Relaxed structures: TaTi3Si4

Hydrostatic pressure was applied to TaTi3Si4. The atoms and the lattice relaxed at each pressure.

TaTi3Si4 (Pmmm), at 1.5 GPa, relaxed in r2SCAN (VASP):
{"group": "Pmmm", "cell": {"a": 3.568, "b": 4.349, "c": 7.544}, "sites": [["Si", "2q", 0, 0, 0.2494], ["Si", "2t", 0.5, 0.5, 0.2457], ["Ta", "1g", 0, 0.5, 0.5], ["Ti", "1b", 0.5, 0, 0], ["Ti", "1d", 0.5, 0, 0.5], ["Ti", "1e", 0, 0.5, 0]]}

TaTi3Si4 (Pmmm), at 1.5 GPa, relaxed in PBEsol (GPAW):
{"group": "Pmmm", "cell": {"a": 3.548, "b": 4.296, "c": 7.552}, "sites": [["Si", "2q", 0, 0, 0.2491], ["Si", "2t", 0.5, 0.5, 0.2451], ["Ta", "1g", 0, 0.5, 0.5], ["Ti", "1b", 0.5, 0, 0], ["Ti", "1d", 0.5, 0, 0.5], ["Ti", "1e", 0, 0.5, 0]]}

TaTi3Si4 (Pmmm), at 3 GPa, relaxed in r2SCAN (VASP):
{"group": "Pmmm", "cell": {"a": 3.558, "b": 4.322, "c": 7.536}, "sites": [["Si", "2q", 0, 0, 0.2492], ["Si", "2t", 0.5, 0.5, 0.2455], ["Ta", "1g", 0, 0.5, 0.5], ["Ti", "1b", 0.5, 0, 0], ["Ti", "1d", 0.5, 0, 0.5], ["Ti", "1e", 0, 0.5, 0]]}

TaTi3Si4 (Pmmm), at 3 GPa, relaxed in PBEsol (GPAW):
{"group": "Pmmm", "cell": {"a": 3.538, "b": 4.271, "c": 7.544}, "sites": [["Si", "2q", 0, 0, 0.2489], ["Si", "2t", 0.5, 0.5, 0.2449], ["Ta", "1g", 0, 0.5, 0.5], ["Ti", "1b", 0.5, 0, 0], ["Ti", "1d", 0.5, 0, 0.5], ["Ti", "1e", 0, 0.5, 0]]}

TaTi3Si4 (Pmmm), at 4.5 GPa, relaxed in r2SCAN (VASP):
{"group": "Pmmm", "cell": {"a": 3.548, "b": 4.296, "c": 7.529}, "sites": [["Si", "2q", 0, 0, 0.2491], ["Si", "2t", 0.5, 0.5, 0.2454], ["Ta", "1g", 0, 0.5, 0.5], ["Ti", "1b", 0.5, 0, 0], ["Ti", "1d", 0.5, 0, 0.5], ["Ti", "1e", 0, 0.5, 0]]}

TaTi3Si4 (Pmmm), at 4.5 GPa, relaxed in PBEsol (GPAW):
{"group": "Pmmm", "cell": {"a": 3.529, "b": 4.248, "c": 7.535}, "sites": [["Si", "2q", 0, 0, 0.2487], ["Si", "2t", 0.5, 0.5, 0.2448], ["Ta", "1g", 0, 0.5, 0.5], ["Ti", "1b", 0.5, 0, 0], ["Ti", "1d", 0.5, 0, 0.5], ["Ti", "1e", 0, 0.5, 0]]}

TaTi3Si4 (Pmmm), at 4.5 GPa, relaxed in PBE (CP2K):
{"group": "Pmmm", "cell": {"a": 3.567, "b": 4.316, "c": 7.519}, "sites": [["Si", "2q", 0, 0, 0.2493], ["Si", "2t", 0.5, 0.5, 0.2452], ["Ta", "1g", 0, 0.5, 0.5], ["Ti", "1b", 0.5, 0, 0], ["Ti", "1d", 0.5, 0, 0.5], ["Ti", "1e", 0, 0.5, 0]]}
